Relaxed structures: GaAlPSb

In GaAlPSb, one Al atom in 12 (site 1 of 3) was replaced by Zn or Sn. All runs used one cell of 48 atoms, in which the atoms and the lattice relaxed.

Zn substituting for Al (site 1 of 3) in GaAlPSb (Pm), 1 in 12, relaxed in r2SCAN:
48
Lattice="7.1035 8.1562 0.0043 7.1035 -8.1562 0.0043 -7.1095 0 -10.1064" pbc="T T T"
Ga -0.02 -4.072 -10.067
Ga -0.008 0.003 -10.098
Ga 7.083 -0.006 -10.063
Ga -0.008 4.075 -10.098
Ga 3.54 -2.053 -9.839
Ga -3.563 -2.025 -9.843
Ga -3.548 2.039 -9.828
Ga 3.545 2.039 -9.843
P 3.562 -6.117 -7.472
Sb -0.009 -4.134 -7.494
P 3.553 -2.056 -7.46
Sb -0.007 -0.012 -7.506
Sb 7.095 0.056 -7.489
P 3.559 2.039 -7.462
Sb -0.007 4.09 -7.506
P 3.553 6.134 -7.46
Al 4.587 -4.105 -6.688
Al -2.516 0.027 -6.692
Al 4.601 -0.012 -6.691
Al 4.601 4.09 -6.691
Zn 1.39 -6.117 -6.566
Al 1.328 -2.076 -6.609
Al 1.342 2.039 -6.605
Al 1.328 6.155 -6.609
P 4.698 -4.082 -4.313
P -2.406 0.004 -4.317
P 4.704 0.001 -4.316
P 4.704 4.077 -4.316
P 1.208 -2.048 -4.224
P 8.312 -2.03 -4.22
P 1.209 2.039 -4.224
P 8.31 2.039 -4.212
Al 5.891 -6.117 -3.632
Al 5.892 -2.041 -3.638
Al 5.922 2.039 -3.638
Al 5.892 6.119 -3.638
Ga 2.376 -4.107 -3.498
Ga 2.393 -0.007 -3.501
Ga 9.48 0.029 -3.493
Ga 2.393 4.085 -3.501
Sb 5.865 -6.117 -0.954
Sb 5.856 -2.036 -0.957
Sb 5.854 2.039 -0.961
Sb 5.856 6.114 -0.957
Sb 9.501 -4.089 -0.842
Sb 2.398 0.011 -0.846
Sb 9.52 -0.008 -0.838
Sb 9.52 4.086 -0.838

Zn substituting for Al (site 1 of 3) in GaAlPSb (Pm), 1 in 12, relaxed in PBEsol:
48
Lattice="7.0792 8.1304 0.0046 7.0792 -8.1304 0.0046 -7.0857 0 -10.0782" pbc="T T T"
Ga -0.023 -4.057 -10.037
Ga 7.056 -0.008 -10.032
Ga -3.554 -2.017 -9.811
Ga 3.526 -2.049 -9.806
Ga -3.54 2.033 -9.796
Ga 3.533 2.033 -9.81
Sb -0.004 -4.133 -7.466
Sb -0.008 -0.013 -7.484
Sb 7.075 0.068 -7.461
Sb -0.008 4.078 -7.484
P 3.542 -6.098 -7.448
P 3.543 -2.05 -7.438
P 3.551 2.033 -7.44
P 3.543 6.116 -7.438
Al 4.57 -4.093 -6.669
Al -2.509 0.028 -6.674
Al 4.585 -0.014 -6.672
Al 4.585 4.079 -6.672
Al 1.322 -2.072 -6.588
Al 1.34 2.033 -6.583
Al 1.322 6.137 -6.588
Zn 1.393 -6.098 -6.538
P 4.679 -4.069 -4.299
P -2.401 0.004 -4.303
P 4.685 0.002 -4.302
P 4.685 4.063 -4.302
P 1.208 -2.042 -4.206
P 8.287 -2.023 -4.201
P 1.208 2.033 -4.205
P 8.285 2.033 -4.202
Al 5.873 -6.098 -3.629
Al 5.873 -2.034 -3.636
Al 5.902 2.033 -3.636
Al 5.873 6.099 -3.636
Ga 2.369 -4.093 -3.488
Ga 2.385 -0.007 -3.493
Ga 9.448 0.028 -3.483
Ga 2.385 4.072 -3.493
Sb 5.841 -6.098 -0.956
Sb 5.83 -2.03 -0.961
Sb 5.827 2.033 -0.966
Sb 5.83 6.095 -0.961
Sb 9.469 -4.077 -0.843
Sb 2.389 0.012 -0.847
Sb 9.491 -0.008 -0.838
Sb 9.491 4.073 -0.838
Ga 7.076 0.004 0.005
Ga 7.076 4.061 0.005

Sn substituting for Al (site 1 of 3) in GaAlPSb (Pm), 1 in 12, relaxed in r2SCAN:
48
Lattice="7.1387 8.2616 -0.0173 7.1387 -8.2616 -0.0173 -7.1143 0 -10.0593" pbc="T T T"
Ga -3.528 2.065 -9.864
Ga -3.547 -2.068 -9.825
Ga 3.592 -2.063 -9.842
Ga 3.583 2.065 -9.843
Sb -0.064 -3.989 -7.552
Sb 7.074 -0.142 -7.569
Sb 0.023 0.005 -7.487
P -3.434 2.065 -7.466
Sb 0.023 4.126 -7.487
P 3.596 -2.071 -7.441
P 3.59 2.065 -7.444
P 3.596 6.202 -7.441
Al 4.66 -4.104 -6.658
Al 4.587 0.004 -6.653
Al 4.587 4.126 -6.653
Sn 1.303 -6.196 -6.619
Al 1.382 -2.033 -6.56
Al -2.478 -0.027 -6.64
Al 1.359 2.065 -6.575
Al 1.382 6.164 -6.56
P 4.761 -4.13 -4.295
P -2.377 -0.001 -4.278
P 4.751 0 -4.295
P 4.751 4.131 -4.295
P 1.226 -2.062 -4.194
P 8.365 -2.069 -4.211
P 1.227 2.065 -4.199
P 8.351 2.065 -4.1
Al 5.95 -6.196 -3.642
Al 5.944 -2.062 -3.644
Al 5.91 2.065 -3.62
Al 5.944 6.193 -3.644
Ga 2.429 -4.099 -3.485
Ga 2.408 0.005 -3.503
Ga 9.568 -0.032 -3.502
Ga 2.408 4.126 -3.503
Sb 5.877 -6.196 -0.967
Sb 5.886 -2.054 -0.969
Sb 5.916 2.065 -0.955
Sb 5.886 6.184 -0.969
Sb 9.574 -4.128 -0.86
Sb 2.436 -0.003 -0.843
Sb 9.564 -0.002 -0.847
Sb 9.564 4.133 -0.847
Ga 7.134 -4.13 -0.107
Ga -0.005 -0.001 -0.089
Ga 7.137 -0.007 -0.038
Ga 7.137 4.138 -0.038

Sn substituting for Al (site 1 of 3) in GaAlPSb (Pm), 1 in 12, relaxed in PBEsol:
48
Lattice="7.118 8.23 -0.0129 7.118 -8.23 -0.0129 -7.0997 0 -10.0236" pbc="T T T"
Ga -3.545 -2.063 -9.784
Ga 3.573 -2.052 -9.797
Ga -3.528 2.057 -9.821
Ga 3.562 2.057 -9.797
Sb -0.069 -3.964 -7.527
Sb 7.049 -0.151 -7.54
Sb 0.017 0.005 -7.452
Sb 0.017 4.11 -7.452
P 3.588 -2.062 -7.412
P -3.429 2.057 -7.435
P 3.579 2.057 -7.414
P 3.588 6.177 -7.412
Sn 1.294 -6.172 -6.595
Al 4.635 -4.088 -6.629
Al -2.483 -0.027 -6.616
Al 4.566 0.005 -6.626
Al 4.566 4.11 -6.626
Al 1.384 -2.024 -6.525
Al 1.359 2.057 -6.542
Al 1.384 6.139 -6.525
P 4.741 -4.115 -4.27
P -2.377 0 -4.257
P 4.734 0 -4.272
P 4.734 4.115 -4.272
P 1.225 -2.055 -4.163
P 8.343 -2.06 -4.176
P 1.226 2.057 -4.17
P 8.331 2.057 -4.074
Al 5.932 -6.172 -3.634
Al 5.926 -2.054 -3.636
Al 5.895 2.057 -3.607
Al 5.926 6.169 -3.636
Ga 2.422 -4.086 -3.47
Ga 2.404 0.006 -3.49
Ga 9.54 -0.029 -3.483
Ga 2.404 4.109 -3.49
Sb 5.849 -6.172 -0.966
Sb 5.86 -2.045 -0.969
Sb 5.86 6.16 -0.969
Sb 9.549 -4.11 -0.854
Sb 5.893 2.057 -0.948
Sb 2.431 -0.005 -0.841
Sb 9.533 -0.001 -0.839
Sb 9.533 4.116 -0.839
Ga 7.111 -4.115 -0.111
Ga -0.007 0 -0.098
Ga 7.111 -0.009 -0.033
Ga 7.111 4.124 -0.033
